Relaxed structures: Si5C

In Si5C, one C atom in 4 was replaced by B, N or P. All runs used one cell of 24 atoms, in which the atoms and the lattice relaxed.

Si5C (P3m1), relaxed in PBE (VASP):
{"group": "P3m1", "cell": {"a": 3.611, "c": 9.02}, "sites": [["C", "1a", 0, 0, 0.4952], ["Si", "1a", 0, 0, 0.2822], ["Si", "1b", "1/3", "2/3", 0.5569], ["Si", "1b", "1/3", "2/3", 0.8179], ["Si", "1c", "2/3", "1/3", 0.1789], ["Si", "1c", "2/3", "1/3", 0.9189]]}

B substituting for C in Si5C (P3m1), 1 in 4, relaxed in PBE (VASP):
{"group": "P3m1", "cell": {"a": 7.195, "c": 9.12}, "sites": [["B", "1a", 0, 0, 0.5007], ["C", "3d", 0.5013, 0.0027, 0.5036], ["Si", "1a", 0, 0, 0.7205], ["Si", "1b", "1/3", "2/3", 0.1858], ["Si", "1b", "1/3", "2/3", 0.4434], ["Si", "1c", "2/3", "1/3", 0.0715], ["Si", "1c", "2/3", "1/3", 0.8168], ["Si", "3d", 0.0016, 0.5008, 0.7133], ["Si", "3d", 0.1665, 0.3331, 0.0831], ["Si", "3d", 0.1673, 0.3345, 0.8258], ["Si", "3d", 0.3371, 0.1686, 0.4439], ["Si", "3d", 0.3399, 0.1699, 0.1839]]}

N substituting for C in Si5C (P3m1), 1 in 4, relaxed in PBE (VASP):
24
Lattice="7.4194 0.1331 -0.0389 -3.5944 6.2257 0 -0.0476 -0.0275 8.9001" pbc="T T T"
Si 0.005 2.06 0.717
Si 3.776 2.193 0.749
Si -1.819 5.22 0.717
Si 1.853 5.233 0.762
Si 1.911 1.116 1.565
Si 5.604 1.119 1.624
Si 0.01 4.169 1.623
Si 3.76 4.313 1.624
Si 2.539 1.479 3.761
Si 5.515 1.016 3.977
Si 0.004 4.166 3.989
Si 3.626 4.288 3.977
C 3.76 0.168 4.481
C 2.015 3.192 4.481
C 5.547 3.216 4.48
N 3.264 6.048 4.57
Si 3.607 6.246 6.327
Si 3.636 0.086 6.396
Si -1.824 3.11 6.413
Si 1.881 3.125 6.396
Si 0.019 2.024 7.235
Si -1.843 5.25 7.235
Si 3.774 2.192 7.309
Si 1.827 5.218 7.346

P substituting for C in Si5C (P3m1), 1 in 4, relaxed in PBE (VASP):
{"group": "P3m1", "cell": {"a": 7.406, "c": 8.981}, "sites": [["C", "3d", 0.5134, 0.0267, 0.5028], ["P", "1a", 0, 0, 0.5006], ["Si", "1a", 0, 0, 0.7528], ["Si", "1b", "1/3", "2/3", 0.1913], ["Si", "1b", "1/3", "2/3", 0.4538], ["Si", "1c", "2/3", "1/3", 0.074], ["Si", "1c", "2/3", "1/3", 0.8176], ["Si", "3d", 0.1697, 0.3394, 0.0864], ["Si", "3d", 0.1724, 0.3447, 0.8214], ["Si", "3d", 0.3381, 0.1691, 0.1747], ["Si", "3d", 0.383, 0.1915, 0.4353], ["Si", "3d", 0.5023, 0.0047, 0.716]]}
